Relaxed structures: In4AsSb3

In In4AsSb3, every In atom was replaced by Al or Ga. Each began in the structure of In4AsSb3, and the atoms and the lattice relaxed within its symmetry.

In4AsSb3 (Pmm2), relaxed in optB88-vdW (VASP):
{"group": "Pmm2", "cell": {"a": 4.605, "b": 9.231, "c": 6.486}, "sites": [["As", "1a", 0, 0, 0.2503], ["In", "1c", 0.5, 0, 0.477], ["In", "1d", 0.5, 0.5, 0.508], ["In", "2g", 0, 0.2376, 0.0085], ["Sb", "1b", 0, 0.5, 0.2487], ["Sb", "2h", 0.5, 0.2429, 0.7495]]}

In4AsSb3 (Pmm2), relaxed in r2SCAN+D4 (our DFT code):
{"group": "Pmm2", "cell": {"a": 4.542, "b": 9.105, "c": 6.408}, "sites": [["As", "1a", 0, 0, 0.2503], ["In", "1c", 0.5, 0, 0.4759], ["In", "1d", 0.5, 0.5, 0.5084], ["In", "2g", 0, 0.2374, 0.0089], ["Sb", "1b", 0, 0.5, 0.2488], ["Sb", "2h", 0.5, 0.2426, 0.7494]]}

In4AsSb3 (Pmm2), relaxed in OFR2 (VASP):
{"group": "Pmm2", "cell": {"a": 4.527, "b": 9.074, "c": 6.381}, "sites": [["As", "1a", 0, 0, 0.25], ["In", "1c", 0.5, 0, 0.4756], ["In", "1d", 0.5, 0.5, 0.5088], ["In", "2g", 0, 0.2378, 0.0088], ["Sb", "1b", 0, 0.5, 0.2491], ["Sb", "2h", 0.5, 0.2425, 0.7494]]}

In4AsSb3 (Pmm2), relaxed in r2SCAN50 (our DFT code):
{"group": "Pmm2", "cell": {"a": 4.485, "b": 8.98, "c": 6.358}, "sites": [["As", "1a", 0, 0, 0.2502], ["In", "1c", 0.5, 0, 0.4768], ["In", "1d", 0.5, 0.5, 0.5078], ["In", "2g", 0, 0.2379, 0.0082], ["Sb", "1b", 0, 0.5, 0.2493], ["Sb", "2h", 0.5, 0.2427, 0.7498]]}

Al4AsSb3 (Pmm2), relaxed in optB88-vdW (VASP):
{"group": "Pmm2", "cell": {"a": 4.315, "b": 8.638, "c": 6.081}, "sites": [["Al", "1c", 0.5, 0, 0.474], ["Al", "1d", 0.5, 0.5, 0.5084], ["Al", "2g", 0, 0.2354, 0.0095], ["As", "1a", 0, 0, 0.2506], ["Sb", "1b", 0, 0.5, 0.2487], ["Sb", "2h", 0.5, 0.2417, 0.7497]]}

Al4AsSb3 (Pmm2), relaxed in r2SCAN+D4 (our DFT code):
{"group": "Pmm2", "cell": {"a": 4.267, "b": 8.543, "c": 6.017}, "sites": [["Al", "1c", 0.5, 0, 0.4735], ["Al", "1d", 0.5, 0.5, 0.5085], ["Al", "2g", 0, 0.2353, 0.0097], ["As", "1a", 0, 0, 0.2508], ["Sb", "1b", 0, 0.5, 0.2485], ["Sb", "2h", 0.5, 0.2416, 0.7497]]}

Al4AsSb3 (Pmm2), relaxed in OFR2 (VASP):
{"group": "Pmm2", "cell": {"a": 4.267, "b": 8.539, "c": 6.014}, "sites": [["Al", "1c", 0.5, 0, 0.4728], ["Al", "1d", 0.5, 0.5, 0.5092], ["Al", "2g", 0, 0.2358, 0.0095], ["As", "1a", 0, 0, 0.2504], ["Sb", "1b", 0, 0.5, 0.2492], ["Sb", "2h", 0.5, 0.2414, 0.7497]]}

Al4AsSb3 (Pmm2), relaxed in r2SCAN50 (our DFT code):
{"group": "Pmm2", "cell": {"a": 4.234, "b": 8.477, "c": 5.995}, "sites": [["Al", "1c", 0.5, 0, 0.4742], ["Al", "1d", 0.5, 0.5, 0.5084], ["Al", "2g", 0, 0.2357, 0.0094], ["As", "1a", 0, 0, 0.2505], ["Sb", "1b", 0, 0.5, 0.2488], ["Sb", "2h", 0.5, 0.2417, 0.7497]]}

Ga4AsSb3 (Pmm2), relaxed in r2SCAN+D4 (our DFT code):
{"group": "Pmm2", "cell": {"a": 4.243, "b": 8.488, "c": 5.97}, "sites": [["As", "1a", 0, 0, 0.2496], ["Ga", "1c", 0.5, 0, 0.4753], ["Ga", "1d", 0.5, 0.5, 0.5083], ["Ga", "2g", 0, 0.2364, 0.0087], ["Sb", "1b", 0, 0.5, 0.2498], ["Sb", "2h", 0.5, 0.2425, 0.7498]]}

Ga4AsSb3 (Pmm2), relaxed in OFR2 (VASP):
{"group": "Pmm2", "cell": {"a": 4.227, "b": 8.458, "c": 5.941}, "sites": [["As", "1a", 0, 0, 0.2495], ["Ga", "1c", 0.5, 0, 0.4748], ["Ga", "1d", 0.5, 0.5, 0.5087], ["Ga", "2g", 0, 0.2367, 0.0087], ["Sb", "1b", 0, 0.5, 0.25], ["Sb", "2h", 0.5, 0.2424, 0.7498]]}

Ga4AsSb3 (Pmm2), relaxed in r2SCAN50 (our DFT code):
{"group": "Pmm2", "cell": {"a": 4.205, "b": 8.415, "c": 5.958}, "sites": [["As", "1a", 0, 0, 0.2494], ["Ga", "1c", 0.5, 0, 0.4758], ["Ga", "1d", 0.5, 0.5, 0.5082], ["Ga", "2g", 0, 0.2367, 0.0086], ["Sb", "1b", 0, 0.5, 0.2499], ["Sb", "2h", 0.5, 0.2425, 0.7498]]}

Ga4AsSb3 (Pmm2), held on the lattice of In4AsSb3, relaxed in r2SCAN (our DFT code):
{"group": "Pmm2", "cell": {"a": 4.559, "b": 9.138, "c": 6.431}, "sites": [["As", "1a", 0, 0, 0.2461], ["Ga", "1c", 0.5, 0, 0.4795], ["Ga", "1d", 0.5, 0.5, 0.5072], ["Ga", "2g", 0, 0.2358, 0.0078], ["Sb", "1b", 0, 0.5, 0.2523], ["Sb", "2h", 0.5, 0.2439, 0.7497]]}

Ga4AsSb3 (Pmm2), held on the lattice of In4AsSb3, relaxed in PBEsol (our DFT code):
{"group": "Pmm2", "cell": {"a": 4.536, "b": 9.093, "c": 6.391}, "sites": [["As", "1a", 0, 0, 0.2464], ["Ga", "1c", 0.5, 0, 0.4783], ["Ga", "1d", 0.5, 0.5, 0.508], ["Ga", "2g", 0, 0.236, 0.0082], ["Sb", "1b", 0, 0.5, 0.2518], ["Sb", "2h", 0.5, 0.2437, 0.7495]]}

Ga4AsSb3 (Pmm2), held on the lattice of In4AsSb3, relaxed in r2SCAN+D4 (our DFT code):
{"group": "Pmm2", "cell": {"a": 4.541, "b": 9.104, "c": 6.408}, "sites": [["As", "1a", 0, 0, 0.2463], ["Ga", "1c", 0.5, 0, 0.4793], ["Ga", "1d", 0.5, 0.5, 0.5072], ["Ga", "2g", 0, 0.2358, 0.0079], ["Sb", "1b", 0, 0.5, 0.252], ["Sb", "2h", 0.5, 0.2438, 0.7497]]}

Ga4AsSb3 (Pmm2), held on the lattice of In4AsSb3, relaxed in OFR2 (VASP):
{"group": "Pmm2", "cell": {"a": 4.526, "b": 9.074, "c": 6.381}, "sites": [["As", "1a", 0, 0, 0.246], ["Ga", "1c", 0.5, 0, 0.4792], ["Ga", "1d", 0.5, 0.5, 0.5075], ["Ga", "2g", 0, 0.2369, 0.0078], ["Sb", "1b", 0, 0.5, 0.2523], ["Sb", "2h", 0.5, 0.244, 0.7496]]}

Ga4AsSb3 (Pmm2), held on the lattice of In4AsSb3, relaxed in HSE06 (our DFT code):
{"group": "Pmm2", "cell": {"a": 4.555, "b": 9.094, "c": 6.411}, "sites": [["As", "1a", 0, 0, 0.2467], ["Ga", "1c", 0.5, 0, 0.48], ["Ga", "1d", 0.5, 0.5, 0.5066], ["Ga", "2g", 0, 0.2362, 0.0076], ["Sb", "1b", 0, 0.5, 0.2519], ["Sb", "2h", 0.5, 0.244, 0.7498]]}

Ga4AsSb3 (Pmm2), held on the lattice of In4AsSb3, relaxed in r2SCAN50 (our DFT code):
{"group": "Pmm2", "cell": {"a": 4.486, "b": 8.979, "c": 6.358}, "sites": [["As", "1a", 0, 0, 0.2472], ["Ga", "1c", 0.5, 0, 0.4811], ["Ga", "1d", 0.5, 0.5, 0.5052], ["Ga", "2g", 0, 0.2363, 0.0068], ["Sb", "1b", 0, 0.5, 0.2523], ["Sb", "2h", 0.5, 0.2439, 0.7503]]}
